Computed properties of CaPb2P2 (P-3m1)

CaPb2P2 was built from CaCd2P2 (P-3m1) by replacing Cd by Pb.

How was it computed?
VASP relaxed the cell in PBEsol, with PBE PAW potentials (P, Ca_sv, Pb_d), a 450 eV cutoff, Gaussian smearing of 0.1 eV. A copy was also relaxed with the machine-learned potential PET-MAD-S 1.6 and r2SCAN (GPAW).

Computing times, on virtual CPUs of a shared server
Method | k-points | One run
PBEsol (VASP) | 10×10×5 | not given
r2SCAN (GPAW) | 10×10×5 | 4.3 min on 4 CPUs
PET-MAD-S 1.6 | n/a | under 1 s on 1 CPU
One run is the wall time to compute the 5-atom cell from scratch, at fixed geometry with those k-points, plus any analysis of its bands, orbitals and charges, which differs between methods.

The cell's proportions changed by 44% as it relaxed. Spin-orbit coupling is left out of the properties listed below, though the crystal holds Pb. The formation energy's elemental references include orthorhombic P.

What does the calculation predict?
Property | PBEsol | PET-MAD-S 1.6 | r2SCAN
Band gap (eV) | 0.00 | n/a | 0.28
Formation energy (eV/atom) | −0.485 | −0.621 | −0.634
Volume per atom (Å³) | 26.69 | 27.83 | 28.04
Bulk modulus (GPa) | 34 | 33 | n/a
Shear modulus (GPa) | 19 | 14 | n/a
Debye temperature from elasticity (K) | 193 | 165 | n/a
Highest TO phonon at Γ (cm⁻¹) | 282 | 281 | n/a

It has no band gap in PBEsol.

What is known of its stability?
At 0 K, PBEsol finds no imaginary vibration at the zone centre.

Where are the atoms?
The crystal is trigonal (P-3m1). Its primitive cell in extended XYZ format, in Å:
5
Lattice="4.0367 0 0 -2.0183 3.4959 0 0 0 9.4563" pbc="T T T"
P 2.018 1.165 7.72
P 0 2.331 1.736
Ca 0 0 0
Pb 0 2.331 6.26
Pb 2.018 1.165 3.196

Ca has 6 P at 2.91 Å.